Relaxed structures: W4S5Te3

The amount of Sb in W4S5Te3 was varied, by putting it in place of one Te atom (site 2 of 3) in cells of 36 and 24 atoms. In each cell the atoms and the lattice relaxed.

W4S5Te3 (P3m1), relaxed in rev-vdW-DF2 (VASP):
{"group": "P3m1", "cell": {"a": 3.297, "c": 26.133}, "sites": [["S", "1a", 0, 0, 0.3067], ["S", "1b", "1/3", "2/3", 0.0736], ["S", "1b", "1/3", "2/3", 0.1911], ["S", "1b", "1/3", "2/3", 0.5624], ["S", "1b", "1/3", "2/3", 0.6798], ["Te", "1a", 0, 0, 0.4387], ["Te", "1a", 0, 0, 0.803], ["Te", "1a", 0, 0, 0.9503], ["W", "1a", 0, 0, 0.1323], ["W", "1a", 0, 0, 0.6211], ["W", "1b", "1/3", "2/3", 0.3644], ["W", "1b", "1/3", "2/3", 0.8766]]}

W4S5Te3 (P3m1), relaxed in vdW-DF-cx (SIESTA):
{"group": "P3m1", "cell": {"a": 3.299, "c": 25.768}, "sites": [["S", "1a", 0, 0, 0.3053], ["S", "1b", "1/3", "2/3", 0.073], ["S", "1b", "1/3", "2/3", 0.1925], ["S", "1b", "1/3", "2/3", 0.5613], ["S", "1b", "1/3", "2/3", 0.6808], ["Te", "1a", 0, 0, 0.4399], ["Te", "1a", 0, 0, 0.8012], ["Te", "1a", 0, 0, 0.952], ["W", "1a", 0, 0, 0.1327], ["W", "1a", 0, 0, 0.621], ["W", "1b", "1/3", "2/3", 0.3638], ["W", "1b", "1/3", "2/3", 0.8765]]}

Sb substituting for Te (site 2 of 3) in W4S5Te3 (P3m1), 11.1% Sb, relaxed in rev-vdW-DF2 (VASP):
{"group": "P31m", "cell": {"a": 5.68, "c": 26.283}, "sites": [["S", "1a", 0, 0, 0.3067], ["S", "2b", "1/3", "2/3", 0.3067], ["S", "3c", 0, 0.3333, 0.5614], ["S", "3c", 0, 0.3333, 0.0745], ["S", "3c", 0, 0.3334, 0.1918], ["S", "3c", 0, 0.3334, 0.6787], ["Sb", "1a", 0, 0, 0.7992], ["Te", "1a", 0, 0, 0.4384], ["Te", "1a", 0, 0, 0.9515], ["Te", "2b", "1/3", "2/3", 0.4384], ["Te", "2b", "1/3", "2/3", 0.803], ["Te", "2b", "1/3", "2/3", 0.9517], ["W", "1a", 0, 0, 0.1332], ["W", "1a", 0, 0, 0.62], ["W", "2b", "1/3", "2/3", 0.1332], ["W", "2b", "1/3", "2/3", 0.6199], ["W", "3c", 0, 0.3333, 0.3643], ["W", "3c", 0, 0.3338, 0.8776]]}

Sb substituting for Te (site 2 of 3) in W4S5Te3 (P3m1), 11.1% Sb, relaxed in vdW-DF-cx (SIESTA):
{"group": "P31m", "cell": {"a": 5.684, "c": 25.907}, "sites": [["S", "1a", 0, 0, 0.3052], ["S", "2b", "1/3", "2/3", 0.3052], ["S", "3c", 0, 0.3333, 0.5603], ["S", "3c", 0, 0.3333, 0.1933], ["S", "3c", 0, 0.3333, 0.0739], ["S", "3c", 0, 0.3334, 0.6795], ["Sb", "1a", 0, 0, 0.7974], ["Te", "1a", 0, 0, 0.4398], ["Te", "1a", 0, 0, 0.9535], ["Te", "2b", "1/3", "2/3", 0.4397], ["Te", "2b", "1/3", "2/3", 0.8013], ["Te", "2b", "1/3", "2/3", 0.9533], ["W", "1a", 0, 0, 0.1336], ["W", "1a", 0, 0, 0.6199], ["W", "2b", "1/3", "2/3", 0.1336], ["W", "2b", "1/3", "2/3", 0.6198], ["W", "3c", 0, 0.3325, 0.8776], ["W", "3c", 0, 0.3333, 0.3637]]}
